Relaxed structures: TiPtSi

The amount of As in TiPtSi was varied, by putting it in place of one Si atom in cells of 24 and 12 atoms. In each cell the atoms and the lattice relaxed.

As substituting for Si in TiPtSi (Pnma), 12.5% As, relaxed in r2SCAN (VASP):
24
Lattice="-6.3678 -3.8052 0.0121 6.3678 -3.8052 -0.0121 -0.0142 3.8052 7.3752" pbc="T T T"
Pt -0.954 -4.771 0.488
Pt -0.954 -0.936 0.488
Si 1.545 -4.78 0.898
Si 1.545 -0.928 0.898
Ti -3.005 -2.854 1.268
Ti 3.361 -2.854 1.279
Ti 0.167 -2.854 2.414
Ti 0.174 0.951 2.391
Si -1.628 -4.768 2.777
Si -1.628 -0.94 2.777
Pt 2.267 -0.989 3.151
Pt -4.101 -0.914 3.163
Pt -2.211 -2.854 4.143
Pt 4.134 -2.854 4.175
Si 1.648 -2.854 4.6
As 1.556 0.951 4.633
Ti -0.195 -4.717 4.984
Ti -0.195 -0.99 4.984
Ti -3.371 -0.963 6.097
Ti 2.997 -0.94 6.085
Si -1.572 -2.854 6.459
Si -1.562 0.951 6.47
Pt 0.915 -2.854 6.88
Pt 0.896 0.951 7.002

As substituting for Si in TiPtSi (Pnma), 12.5% As, relaxed in PBEsol (VASP):
24
Lattice="-6.3086 -3.7923 0.0133 6.3086 -3.7923 -0.0133 -0.0156 3.7923 7.3489" pbc="T T T"
Pt -0.946 -4.754 0.476
Pt -0.946 -0.935 0.476
Si 1.54 -4.762 0.898
Si 1.54 -0.927 0.898
Ti -2.971 -2.844 1.278
Ti 3.334 -2.844 1.282
Ti 0.171 -2.844 2.395
Ti 0.18 0.948 2.378
Si -1.603 -4.752 2.765
Si -1.603 -0.937 2.765
Pt 2.244 -0.984 3.153
Pt -4.065 -0.913 3.166
Pt -2.195 -2.844 4.119
Pt 4.094 -2.844 4.149
Si 1.623 -2.844 4.587
As 1.538 0.948 4.614
Ti -0.197 -4.705 4.975
Ti -0.197 -0.984 4.975
Ti -3.351 -0.966 6.064
Ti 2.957 -0.93 6.05
Si -1.564 -2.844 6.432
Si -1.564 0.948 6.445
Pt 0.909 -2.844 6.867
Pt 0.885 0.948 6.978

As substituting for Si in TiPtSi (Pnma), 25% As, spin-polarized, relaxed in r2SCAN (VASP):
12
Lattice="0 -3.8189 0 -6.3861 0 0.0346 0.0407 0 -7.4007" pbc="T T T"
Pt -0.941 -0.955 -6.904
Si -4.799 -0.955 -6.486
Ti -2.971 -2.864 -6.12
Ti -6.179 -2.864 -4.953
Si -1.587 -0.955 -4.61
Pt -4.056 -0.955 -4.266
Pt -2.159 -2.864 -3.229
As -4.771 -2.864 -2.718
Ti -0.189 -0.955 -2.38
Ti -3.372 -0.955 -1.273
Si -1.561 -2.864 -0.91
Pt -5.486 -2.864 -0.348

As substituting for Si in TiPtSi (Pnma), 25% As, spin-polarized, relaxed in PBEsol (VASP):
12
Lattice="0 -3.8049 0 -6.3213 0 0.0336 0.0393 0 -7.3709" pbc="T T T"
Pt -0.933 -0.951 -6.887
Si -4.743 -0.951 -6.454
Ti -2.94 -2.854 -6.081
Ti -6.108 -2.854 -4.946
Si -1.556 -0.951 -4.593
Pt -4.012 -0.951 -4.228
Pt -2.144 -2.854 -3.223
As -4.729 -2.854 -2.711
Ti -0.185 -0.951 -2.364
Ti -3.35 -0.951 -1.281
Si -1.559 -2.854 -0.908
Pt -5.431 -2.854 -0.348
